Relaxed structures: Ca2Li2STeF2

In Ca2Li2STeF2, every Li atom was replaced by Ag or Au. Each began in the structure of Ca2Li2STeF2, and the atoms and the lattice relaxed within its symmetry.

Ca2Li2STeF2 (P4mm), relaxed in rev-vdW-DF2 (Quantum ESPRESSO):
{"group": "P4mm", "cell": {"a": 3.972, "c": 8.93}, "sites": [["Ca", "1a", 0, 0, 0.0303], ["Ca", "1b", 0.5, 0.5, 0.3131], ["F", "2c", 0, 0.5, 0.1695], ["Li", "2c", 0, 0.5, 0.7046], ["S", "1b", 0.5, 0.5, 0.8654], ["Te", "1a", 0, 0, 0.499]]}

Ca2Li2STeF2 (P4mm), relaxed in vdW-DF3-opt1 (Quantum ESPRESSO):
{"group": "P4mm", "cell": {"a": 3.949, "c": 8.865}, "sites": [["Ca", "1a", 0, 0, 0.03], ["Ca", "1b", 0.5, 0.5, 0.3124], ["F", "2c", 0, 0.5, 0.1692], ["Li", "2c", 0, 0.5, 0.7052], ["S", "1b", 0.5, 0.5, 0.8665], ["Te", "1a", 0, 0, 0.4984]]}

Ca2Ag2STeF2 (P4mm), relaxed in r2SCAN+rVV10 (VASP):
{"group": "P4mm", "cell": {"a": 4.021, "c": 9.233}, "sites": [["Ag", "2c", 0, 0.5, 0.7043], ["Ca", "1a", 0, 0, 0.0311], ["Ca", "1b", 0.5, 0.5, 0.3017], ["F", "2c", 0, 0.5, 0.1695], ["S", "1b", 0.5, 0.5, 0.8969], ["Te", "1a", 0, 0, 0.479]]}

Ca2Au2STeF2 (P4mm), unstable to distortion according to a learned potential, relaxed in LDA (GPAW):
{"group": "P4mm", "cell": {"a": 3.949, "c": 9.015}, "sites": [["Au", "2c", 0, 0.5, 0.7056], ["Ca", "1a", 0, 0, 0.0247], ["Ca", "1b", 0.5, 0.5, 0.2991], ["F", "2c", 0, 0.5, 0.1693], ["S", "1b", 0.5, 0.5, 0.9076], ["Te", "1a", 0, 0, 0.4751]]}

Ca2Au2STeF2 (P4mm), unstable to distortion according to a learned potential, relaxed in vdW-DF3-opt1 (Quantum ESPRESSO):
{"group": "P4mm", "cell": {"a": 3.983, "c": 9.269}, "sites": [["Au", "2c", 0, 0.5, 0.706], ["Ca", "1a", 0, 0, 0.0246], ["Ca", "1b", 0.5, 0.5, 0.2987], ["F", "2c", 0, 0.5, 0.1691], ["S", "1b", 0.5, 0.5, 0.908], ["Te", "1a", 0, 0, 0.4745]]}

Ca2Au2STeF2 (P4mm), unstable to distortion according to a learned potential, relaxed in r2SCAN+rVV10 (VASP):
{"group": "P4mm", "cell": {"a": 3.995, "c": 9.31}, "sites": [["Au", "2c", 0, 0.5, 0.704], ["Ca", "1a", 0, 0, 0.0259], ["Ca", "1b", 0.5, 0.5, 0.2996], ["F", "2c", 0, 0.5, 0.1699], ["S", "1b", 0.5, 0.5, 0.9061], ["Te", "1a", 0, 0, 0.4769]]}
